Crystal record: SrIrZn2 (P63/mmc)

The starting structure is a calculated one from the Alexandria database (agm005703137).

We optimised the atoms and lattice with plane-wave r2SCAN in our DFT code, keeping the symmetry. We then ran the hybrid HSE06 (our DFT code) on the result. For comparison we relaxed it with PBEsol (our DFT code) and the machine-learned potential SevenNet-l3i5.

Computing times, on virtual CPUs of a shared Intel Xeon server
Method | k-points | One run
r2SCAN (our DFT code) | 11×11×4 | 96 s on 1 CPU
r2SCAN (VASP) | 11×11×4 | not given
PBEsol (our DFT code) | 11×11×4 | 79 s on 1 CPU
MGGAC (VASP) | 11×11×4 | not given
r2SCAN+D3(BJ) (our DFT code) | 11×11×4 | 91 s on 2 CPUs
HSE06 (our DFT code) | 10×10×4 | 75 s on 8 CPUs
SevenNet-l3i5 | n/a | under 1 s on 1 CPU
One run is the wall time to compute the 8-atom cell from scratch, at fixed geometry with those k-points, plus any analysis of its bands, orbitals and charges, which differs between methods.

HSE06 tends to make a metal's bands too wide and its moments too large, so a GGA is often nearer to measurement. The density of states is a broadened average over interpolated bands, and can be 20% or more from the value at the Fermi level itself.

Property | r2SCAN | HSE06 | PBEsol | SevenNet-l3i5
Formation energy (eV/atom) | −0.337 | n/a | −0.236 | −0.348
Volume per atom (Å³) | 21.53 | n/a | 21.00 | 21.75
Bulk modulus (GPa) | n/a | n/a | 70 | 69
Density of states at E_F (states/eV per atom) | 0.53 | 0.45 | 0.55 | n/a
Highest phonon at Γ (cm⁻¹) | n/a | n/a | 205 | 204

It has no band gap in r2SCAN. It has none in HSE06 either.

At 0 K, PBEsol finds no imaginary vibration at the zone centre, though SevenNet-l3i5 finds a vibration that is very soft or unstable.

The crystal is hexagonal (P63/mmc). Its primitive cell in extended XYZ format, in Å:
8
Lattice="4.3054 0 0 -2.1527 3.7286 0 0 0 10.7303" pbc="T T T"
Zn 0 2.486 5.863
Zn 2.153 1.243 4.867
Zn 2.153 1.243 0.498
Zn 0 2.486 10.232
Sr 0 2.486 2.683
Sr 2.153 1.243 8.048
Ir 0 0 0
Ir 0 0 5.365